Crystal record: TiPtSe4 (P21/m)

TiPtSe4 was derived from SnPtSe4 (P21/m; itself made from SnSe2 by substitution) by replacing Sn by Ti.

How was it computed?
Structure relaxed by rev-vdW-DF2 in the program VASP. Also run on that structure: r2SCAN (VASP).

Computing times, on virtual CPUs of a shared server
Method | k-points | One run
rev-vdW-DF2 (VASP) | 4×9×4 | 3.3 min on 8 CPUs
r2SCAN (VASP) | 4×9×4 | 7.4 min on 8 CPUs
One run is the wall time to compute the 12-atom cell from scratch, at fixed geometry with those k-points, plus any analysis of its bands, orbitals and charges, which differs between methods.

Spin-orbit coupling is left out of the properties listed below, though the crystal holds Pt.

Where are the atoms?
The crystal is monoclinic (P21/m). Its primitive cell in POSCAR format:
TiPtSe4
1.0
8.55 0 -0.1565
0 3.652 0
-0.4063 0 8.3975
Se Ti Pt
8 2 2
Direct
0.1739 0.25 0.59
0.343 0.75 0.9257
0.9245 0.75 0.8354
0.0755 0.25 0.1646
0.657 0.25 0.0743
0.8261 0.75 0.41
0.4151 0.75 0.3397
0.5849 0.25 0.6603
0.1186 0.75 0.3763
0.8814 0.25 0.6237
0.6287 0.75 0.8677
0.3713 0.25 0.1323

Ti has 6 Se at 2.54 to 2.58 Å; Pt has 6 Se at 2.52 to 2.56 Å.

What does the calculation predict?
Method | Band gap (eV) | Formation energy (eV/atom) | Volume per atom (Å³)
rev-vdW-DF2 | 0.00 | −0.725 | 21.83
r2SCAN | 0.12 | n/a | n/a

It has no band gap in rev-vdW-DF2.